Relaxed structures: Cs2NaYCl6

Hydrostatic pressure was applied to Cs2NaYCl6. The atoms and the lattice relaxed at each pressure.

Cs2NaYCl6 (Fm-3m), at 0.5 GPa, relaxed in r2SCAN (VASP):
{"group": "Fm-3m", "cell": {"a": 10.65}, "sites": [["Cl", "24e", 0, 0, 0.2458], ["Cs", "8c", 0.25, 0.25, 0.25], ["Na", "4b", 0, 0, 0.5], ["Y", "4a", 0, 0, 0]]}

Cs2NaYCl6 (Fm-3m), at 0.5 GPa, relaxed in PBEsol (Quantum ESPRESSO):
{"group": "Fm-3m", "cell": {"a": 10.576}, "sites": [["Cl", "24e", 0, 0, 0.2453], ["Cs", "8c", 0.25, 0.25, 0.25], ["Na", "4b", 0, 0, 0.5], ["Y", "4a", 0, 0, 0]]}

Cs2NaYCl6 (Fm-3m), at 0.5 GPa, relaxed in LDA (CP2K):
{"group": "Fm-3m", "cell": {"a": 10.356}, "sites": [["Cl", "24e", 0, 0, 0.2473], ["Cs", "8c", 0.25, 0.25, 0.25], ["Na", "4b", 0, 0, 0.5], ["Y", "4a", 0, 0, 0]]}

Cs2NaYCl6 (Fm-3m), at 1 GPa, relaxed in r2SCAN (VASP):
{"group": "Fm-3m", "cell": {"a": 10.584}, "sites": [["Cl", "24e", 0, 0, 0.2467], ["Cs", "8c", 0.25, 0.25, 0.25], ["Na", "4b", 0, 0, 0.5], ["Y", "4a", 0, 0, 0]]}

Cs2NaYCl6 (Fm-3m), at 1 GPa, relaxed in PBEsol (Quantum ESPRESSO):
{"group": "Fm-3m", "cell": {"a": 10.507}, "sites": [["Cl", "24e", 0, 0, 0.2461], ["Cs", "8c", 0.25, 0.25, 0.25], ["Na", "4b", 0, 0, 0.5], ["Y", "4a", 0, 0, 0]]}

Cs2NaYCl6 (Fm-3m), at 1 GPa, relaxed in LDA (CP2K):
{"group": "Fm-3m", "cell": {"a": 10.302}, "sites": [["Cl", "24e", 0, 0, 0.2479], ["Cs", "8c", 0.25, 0.25, 0.25], ["Na", "4b", 0, 0, 0.5], ["Y", "4a", 0, 0, 0]]}

Cs2NaYCl6 (Fm-3m), at 1.5 GPa, relaxed in r2SCAN (VASP):
{"group": "Fm-3m", "cell": {"a": 10.523}, "sites": [["Cl", "24e", 0, 0, 0.2474], ["Cs", "8c", 0.25, 0.25, 0.25], ["Na", "4b", 0, 0, 0.5], ["Y", "4a", 0, 0, 0]]}

Cs2NaYCl6 (Fm-3m), at 1.5 GPa, relaxed in PBEsol (Quantum ESPRESSO):
{"group": "Fm-3m", "cell": {"a": 10.444}, "sites": [["Cl", "24e", 0, 0, 0.2469], ["Cs", "8c", 0.25, 0.25, 0.25], ["Na", "4b", 0, 0, 0.5], ["Y", "4a", 0, 0, 0]]}

Cs2NaYCl6 (Fm-3m), at 1.5 GPa, relaxed in LDA (CP2K):
{"group": "Fm-3m", "cell": {"a": 10.252}, "sites": [["Cl", "24e", 0, 0, 0.2485], ["Cs", "8c", 0.25, 0.25, 0.25], ["Na", "4b", 0, 0, 0.5], ["Y", "4a", 0, 0, 0]]}
